Relaxed structures: TaNb2W4Mo

One point defect at a time was put into TaNb2W4Mo: W-on-Nb antisite; Ta vacancy; Mo-on-Ta antisite. The perfect cell has 32 atoms. Its lattice was held, and the atoms relaxed.

A neutral W-on-Nb antisite in TaNb2W4Mo (Pmmm), 32-atom cell, relaxed in r2SCAN:
32
Lattice="0 9.0543 0 4.5443 -4.5272 6.4152 4.5443 -4.5272 -6.4152" pbc="T T T"
Mo 4.544 0.005 -6.413
Mo 4.544 4.523 -6.413
Nb 4.544 -2.264 -4.832
Nb 4.544 2.264 -4.834
W 4.544 -4.513 -3.198
Ta 2.286 -2.264 -3.199
Ta 6.803 -2.264 -3.199
W 4.544 -0.015 -3.198
Ta 2.275 2.264 -3.209
Ta 6.814 2.264 -3.209
W 6.813 -4.523 -1.585
W 4.544 -2.264 -1.588
W 2.276 -0.004 -1.585
W 6.813 -0.004 -1.585
Nb 4.544 2.264 -1.579
W 2.276 4.531 -1.585
Mo 4.544 -4.515 -0.008
W 2.29 -2.264 -0.011
W 6.799 -2.264 -0.011
Mo 4.544 -0.012 -0.008
W 2.275 2.264 0.001
W 6.814 2.264 0.001
W 6.816 -4.527 1.587
Nb 4.544 -2.264 1.573
W 2.272 0 1.587
W 6.816 0 1.587
Nb 4.544 2.264 1.584
W 2.272 4.527 1.587
W 4.544 0.004 3.205
W 4.544 4.523 3.205
Nb 4.544 -2.264 4.835
Nb 4.544 2.264 4.837

A neutral W-on-Nb antisite in TaNb2W4Mo (Pmmm), 32-atom cell, relaxed in PBEsol:
32
Lattice="0 9.0048 0 4.5169 -4.5024 6.3746 4.5169 -4.5024 -6.3746" pbc="T T T"
Mo 4.517 0.004 -6.373
Mo 4.517 4.498 -6.373
Nb 4.517 -2.251 -4.799
Nb 4.517 2.251 -4.802
W 4.517 -4.49 -3.179
Ta 2.27 -2.251 -3.18
Ta 6.764 -2.251 -3.18
W 4.517 -0.013 -3.179
Ta 2.261 2.251 -3.189
Ta 6.773 2.251 -3.189
W 6.772 -4.499 -1.577
W 4.517 -2.251 -1.578
W 2.262 -0.004 -1.577
W 6.772 -0.004 -1.577
Nb 4.517 2.251 -1.571
W 2.262 4.506 -1.577
Mo 4.517 -4.492 -0.007
W 2.274 -2.251 -0.009
W 6.76 -2.251 -0.009
Mo 4.517 -0.011 -0.007
W 2.261 2.251 0.001
W 6.773 2.251 0.001
W 6.775 -4.502 1.578
Nb 4.517 -2.251 1.565
W 2.258 0 1.578
W 6.775 0 1.578
Nb 4.517 2.251 1.575
W 2.258 4.503 1.578
W 4.517 0.003 3.185
W 4.517 4.499 3.185
Nb 4.517 -2.251 4.803
Nb 4.517 2.251 4.805

A neutral W-on-Nb antisite in TaNb2W4Mo (Pmmm), 32-atom cell, relaxed in r2SCAN+SOC:
32
Lattice="0 9.0564 0 4.5454 -4.5282 6.414 4.5454 -4.5282 -6.414" pbc="T T T"
Mo 4.545 0.005 -6.412
Mo 4.545 4.524 -6.412
Nb 4.545 -2.264 -4.831
Nb 4.545 2.264 -4.834
W 4.545 -4.513 -3.197
Ta 2.286 -2.264 -3.199
Ta 6.805 -2.264 -3.199
W 4.545 -0.015 -3.197
Ta 2.275 2.264 -3.209
Ta 6.816 2.264 -3.209
W 6.814 -4.524 -1.584
W 4.545 -2.264 -1.587
W 2.277 -0.004 -1.584
W 6.814 -0.004 -1.584
Nb 4.545 2.264 -1.578
W 2.277 4.533 -1.584
Mo 4.545 -4.516 -0.008
W 2.29 -2.264 -0.011
W 6.8 -2.264 -0.011
Mo 4.545 -0.012 -0.008
W 2.275 2.264 0.001
W 6.816 2.264 0.001
W 6.818 -4.528 1.586
Nb 4.545 -2.264 1.572
W 2.273 0 1.586
W 6.818 0 1.586
Nb 4.545 2.264 1.583
W 2.273 4.528 1.586
W 4.545 0.004 3.205
W 4.545 4.524 3.205
Nb 4.545 -2.264 4.834
Nb 4.545 2.264 4.837

A neutral Ta vacancy in TaNb2W4Mo (Pmmm), 32-atom cell, relaxed in r2SCAN:
{"group": "Immm", "cell": {"a": 9.054, "b": 9.089, "c": 12.83}, "sites": [["Mo", "8k", 0.25, 0.25, 0.25], ["Nb", "8l", 0, 0.2405, 0.3771], ["Nb", "8l", 0, 0.2508, 0.1283], ["Ta", "2a", 0, 0, 0], ["Ta", "2b", 0, 0.5, 0.5], ["Ta", "2d", 0, 0.5, 0], ["W", "4i", 0, 0, 0.2493], ["W", "4j", 0, 0.5, 0.2503], ["W", "8m", 0.2468, 0, 0.3763], ["W", "8m", 0.2476, 0.5, 0.373], ["W", "8n", 0.2481, 0.2502, 0]]}

A neutral Ta vacancy in TaNb2W4Mo (Pmmm), 32-atom cell, relaxed in PBEsol:
{"group": "Immm", "cell": {"a": 9.005, "b": 9.034, "c": 12.749}, "sites": [["Mo", "8k", 0.25, 0.25, 0.25], ["Nb", "8l", 0, 0.2492, 0.128], ["Nb", "8l", 0, 0.2588, 0.377], ["Ta", "2a", 0, 0, 0], ["Ta", "2c", 0, 0, 0.5], ["Ta", "2d", 0, 0.5, 0], ["W", "4i", 0, 0, 0.2503], ["W", "4j", 0, 0.5, 0.2494], ["W", "8m", 0.2469, 0.5, 0.3762], ["W", "8m", 0.248, 0, 0.3732], ["W", "8n", 0.2485, 0.2497, 0]]}

A neutral Ta vacancy in TaNb2W4Mo (Pmmm), 32-atom cell, relaxed in r2SCAN+SOC:
{"group": "Immm", "cell": {"a": 9.056, "b": 9.091, "c": 12.828}, "sites": [["Mo", "8k", 0.25, 0.25, 0.25], ["Nb", "8l", 0, 0.2491, 0.3717], ["Nb", "8l", 0, 0.2595, 0.1228], ["Ta", "2a", 0, 0, 0], ["Ta", "2b", 0, 0.5, 0.5], ["Ta", "2c", 0, 0, 0.5], ["W", "4i", 0, 0, 0.2498], ["W", "4j", 0, 0.5, 0.2508], ["W", "8m", 0.2467, 0.5, 0.1237], ["W", "8m", 0.2477, 0, 0.1271], ["W", "8n", 0.2479, 0.25, 0.5]]}

A neutral Mo-on-Ta antisite in TaNb2W4Mo (Pmmm), 32-atom cell, relaxed in r2SCAN:
{"group": "Immm", "cell": {"a": 9.054, "b": 9.089, "c": 12.83}, "sites": [["Mo", "2c", 0, 0, 0.5], ["Mo", "8k", 0.25, 0.25, 0.25], ["Nb", "8l", 0, 0.2473, 0.3745], ["Nb", "8l", 0, 0.2504, 0.1273], ["Ta", "2a", 0, 0, 0], ["Ta", "2b", 0, 0.5, 0.5], ["Ta", "2d", 0, 0.5, 0], ["W", "4i", 0, 0, 0.2497], ["W", "4j", 0, 0.5, 0.25], ["W", "8m", 0.2482, 0, 0.3746], ["W", "8m", 0.2492, 0.5, 0.3733], ["W", "8n", 0.2494, 0.2495, 0]]}

A neutral Mo-on-Ta antisite in TaNb2W4Mo (Pmmm), 32-atom cell, relaxed in PBEsol:
{"group": "Immm", "cell": {"a": 9.005, "b": 9.034, "c": 12.749}, "sites": [["Mo", "2b", 0, 0.5, 0.5], ["Mo", "8k", 0.25, 0.25, 0.25], ["Nb", "8l", 0, 0.2496, 0.1271], ["Nb", "8l", 0, 0.2525, 0.3745], ["Ta", "2a", 0, 0, 0], ["Ta", "2c", 0, 0, 0.5], ["Ta", "2d", 0, 0.5, 0], ["W", "4i", 0, 0, 0.25], ["W", "4j", 0, 0.5, 0.2499], ["W", "8m", 0.2483, 0.5, 0.3747], ["W", "8m", 0.2493, 0, 0.3734], ["W", "8n", 0.2496, 0.2503, 0]]}

A neutral Mo-on-Ta antisite in TaNb2W4Mo (Pmmm), 32-atom cell, relaxed in r2SCAN+SOC:
{"group": "Immm", "cell": {"a": 9.056, "b": 9.091, "c": 12.828}, "sites": [["Mo", "2d", 0, 0.5, 0], ["Mo", "8k", 0.25, 0.25, 0.25], ["Nb", "8l", 0, 0.2495, 0.3727], ["Nb", "8l", 0, 0.2527, 0.1255], ["Ta", "2a", 0, 0, 0], ["Ta", "2b", 0, 0.5, 0.5], ["Ta", "2c", 0, 0, 0.5], ["W", "4i", 0, 0, 0.25], ["W", "4j", 0, 0.5, 0.2504], ["W", "8m", 0.2482, 0.5, 0.1254], ["W", "8m", 0.2492, 0, 0.1268], ["W", "8n", 0.2493, 0.2506, 0.5]]}
